Relaxed structures: Pt6Zn8Al

One point defect at a time was put into Pt6Zn8Al: C interstitial; H interstitial. The perfect cell has 30 atoms. Its lattice was held, and the atoms relaxed.

A neutral C interstitial in Pt6Zn8Al (R-3), 30-atom cell, relaxed in r2SCAN:
{"group": "P-1", "cell": {"a": 7.321, "b": 7.321, "c": 11.186, "alpha": 70.9, "beta": 70.9, "gamma": 60.0}, "sites": [["Al", "2i", 0.2727, 0.2562, 0.2391], ["C", "1g", 0, 0.5, 0.5], ["Pt", "2i", 0.0355, 0.7188, 0.8299], ["Pt", "2i", 0.0807, 0.4527, 0.6577], ["Pt", "2i", 0.2376, 0.9076, 0.322], ["Pt", "2i", 0.2984, 0.6029, 0.1719], ["Pt", "2i", 0.3745, 0.0582, 0.8275], ["Pt", "2i", 0.4159, 0.787, 0.6791], ["Zn", "2i", 0.0141, 0.3562, 0.9255], ["Zn", "2i", 0.0561, 0.0832, 0.7657], ["Zn", "2i", 0.132, 0.8258, 0.5687], ["Zn", "2i", 0.2888, 0.5249, 0.4233], ["Zn", "2i", 0.3204, 0.9785, 0.0688], ["Zn", "2i", 0.3389, 0.6927, 0.932], ["Zn", "2i", 0.3911, 0.4162, 0.7528], ["Zn", "2i", 0.4828, 0.1282, 0.5673]]}

A neutral C interstitial in Pt6Zn8Al (R-3), 30-atom cell, relaxed in PBEsol:
{"group": "P-1", "cell": {"a": 7.296, "b": 7.296, "c": 11.134, "alpha": 109.13, "beta": 90.0, "gamma": 120.0}, "sites": [["Al", "2i", 0.2311, 0.4872, 0.2599], ["C", "1c", 0, 0.5, 0], ["Pt", "2i", 0.0757, 0.473, 0.6735], ["Pt", "2i", 0.1188, 0.9058, 0.8199], ["Pt", "2i", 0.1894, 0.7392, 0.159], ["Pt", "2i", 0.2597, 0.2006, 0.3264], ["Pt", "2i", 0.4163, 0.135, 0.6709], ["Pt", "2i", 0.4666, 0.5593, 0.8212], ["Zn", "2i", 0.0358, 0.7281, 0.5672], ["Zn", "2i", 0.0955, 0.1781, 0.7331], ["Zn", "2i", 0.1779, 0.0488, 0.0669], ["Zn", "2i", 0.2383, 0.7145, 0.9248], ["Zn", "2i", 0.2952, 0.9392, 0.4258], ["Zn", "2i", 0.3676, 0.3894, 0.5682], ["Zn", "2i", 0.4415, 0.8584, 0.7491], ["Zn", "2i", 0.475, 0.2999, 0.9316]]}

A neutral H interstitial in Pt6Zn8Al (R-3), 30-atom cell, relaxed in r2SCAN:
31
Lattice="-7.321 0 0 -3.6605 -6.3401 0 3.6605 -2.1134 10.3562" pbc="T T T"
Zn -7.327 -4.238 0.035
Pt -8.566 -6.369 0.832
Pt -4.866 -4.231 0.788
Pt -1.249 -2.082 0.792
Zn -6.002 -6.299 1.892
Zn -2.473 -4.186 1.88
Zn -6.218 -2.22 1.881
H -4.326 -1.096 1.895
Zn -4.907 -4.169 3.315
Zn -1.274 -2.056 3.32
Zn -8.602 -6.246 3.371
Pt -6.143 -6.261 4.412
Pt -2.45 -4.164 4.393
Pt -6.163 -2.101 4.402
Zn -3.69 -6.292 5.179
Al -0.04 -4.18 5.21
Zn -3.703 -2.058 5.174
Pt -1.241 -6.274 5.99
Pt -4.94 -4.177 5.987
Pt -1.249 -2.087 5.996
Zn -2.485 -4.189 7.044
Zn 1.182 -2.057 7.049
Zn -6.124 -6.302 7.069
Zn -1.215 -6.333 8.494
Zn -4.914 -4.247 8.495
Zn -1.223 -2.126 8.507
Pt -2.497 -4.227 9.548
Pt -6.089 -6.428 9.594
Pt 1.256 -2.096 9.551
Zn -0.004 -4.246 10.118
Al -3.671 -2.133 10.353

A neutral H interstitial in Pt6Zn8Al (R-3), 30-atom cell, relaxed in PBEsol:
31
Lattice="-7.2964 0 0 -3.6482 -6.3189 0 3.6482 -2.1063 10.306" pbc="T T T"
Al -0.01 -0.018 0.008
Zn -7.303 -4.223 0.063
Pt -8.526 -6.364 0.818
Pt -4.844 -4.206 0.775
Pt -1.257 -2.077 0.778
Zn -5.996 -6.27 1.886
Zn -2.458 -4.18 1.877
Zn -6.199 -2.2 1.876
H -4.288 -1.138 1.871
Zn -8.574 -6.226 3.343
Zn -4.89 -4.156 3.294
Zn -1.269 -2.046 3.299
Pt -6.125 -6.242 4.4
Pt -2.447 -4.148 4.385
Pt -6.138 -2.087 4.391
Zn -3.68 -6.268 5.149
Al -0.04 -4.163 5.185
Zn -3.691 -2.049 5.154
Pt -1.242 -6.253 5.949
Pt -4.92 -4.163 5.946
Pt -1.246 -2.072 5.954
Zn -6.106 -6.28 7.04
Zn -2.477 -4.171 7.017
Zn 1.179 -2.051 7.021
Zn -1.211 -6.31 8.449
Zn -4.899 -4.228 8.449
Zn -1.22 -2.121 8.461
Pt -2.494 -4.218 9.515
Pt 1.248 -2.08 9.518
Pt -6.062 -6.405 9.557
Zn -0.005 -4.232 10.045
